Crystal record: HfNb2Mn (Immm)

The starting structure is a calculated one from the Alexandria database (agm005712836).

Structure relaxed by r2SCAN in our DFT code. Also run on that structure: RPA@r2SCAN (VASP). Relaxed separately: the hybrid HSE06 (our DFT code) and PBEsol (our DFT code).

Computing times, on virtual CPUs of a shared Intel Xeon server
Method | k-points | One run
r2SCAN (our DFT code) | 12×12×12 | 2 min on 1 CPU
r2SCAN (GPAW) | 12×12×12 | not given
PBEsol (our DFT code) | 12×12×12 | 90 s on 1 CPU
r2SCAN+rVV10 (VASP) | 12×12×12 | not given
TM (VASP) | 12×12×12 | not given
HSE06 (our DFT code) | 10×10×10 | 47 s on 8 CPUs
RPA@r2SCAN (VASP) | n/a | not given
One run is the wall time to compute the 4-atom cell from scratch, at fixed geometry with those k-points, plus any analysis of its bands, orbitals and charges, which differs between methods. The RPA's time for a cell covers about twenty starts of its program, on the primitive cell and several k-meshes, which count as one run.

The properties listed below are for a state with no moment on Mn. The formation energy's elemental references include antiferromagnetic fcc Mn. The RPA's numerical error is about 5 meV per atom in a crystal with a clear gap and 15 in one without, or at times three times that, so it doesn't resolve smaller differences. Its formation energies count from magnetic elements whose own energies can be 0.1 to 0.2 eV per atom off. HSE06 tends to make a metal's bands too wide and its moments too large, so a GGA is often nearer to measurement. The density of states is a broadened average over interpolated bands, and can be 20% or more from the value at the Fermi level itself.

The crystal is orthorhombic (Immm). Its primitive cell in extended XYZ format, in Å:
4
Lattice="-3.204 0 0 0 4.4881 0 1.602 -2.244 -4.6983" pbc="T T T"
Mn -1.602 2.244 0
Nb 0 2.244 -2.165
Nb -1.602 0 -2.534
Hf 0 0 0

Formation energy (eV/atom): r2SCAN gives 0.033, HSE06 gives 0.310, PBEsol gives −0.058, RPA@r2SCAN gives −0.051
Volume per atom (Å³): r2SCAN gives 16.89, HSE06 gives 16.91, PBEsol gives 16.42
Bulk modulus (GPa): PBEsol gives 179
Density of states at E_F (states/eV per atom): r2SCAN gives 0.74, HSE06 gives 0.51, PBEsol gives 0.81
Shear modulus (GPa): PBEsol gives 60
Debye temperature from elasticity (K): PBEsol gives 315

It has no band gap in r2SCAN, and the states at the Fermi level are mainly Nb d and Mn d. It has none in HSE06 either.

At 0 K, r2SCAN finds no imaginary vibration at the zone centre. In r2SCAN it is unstable against its elements.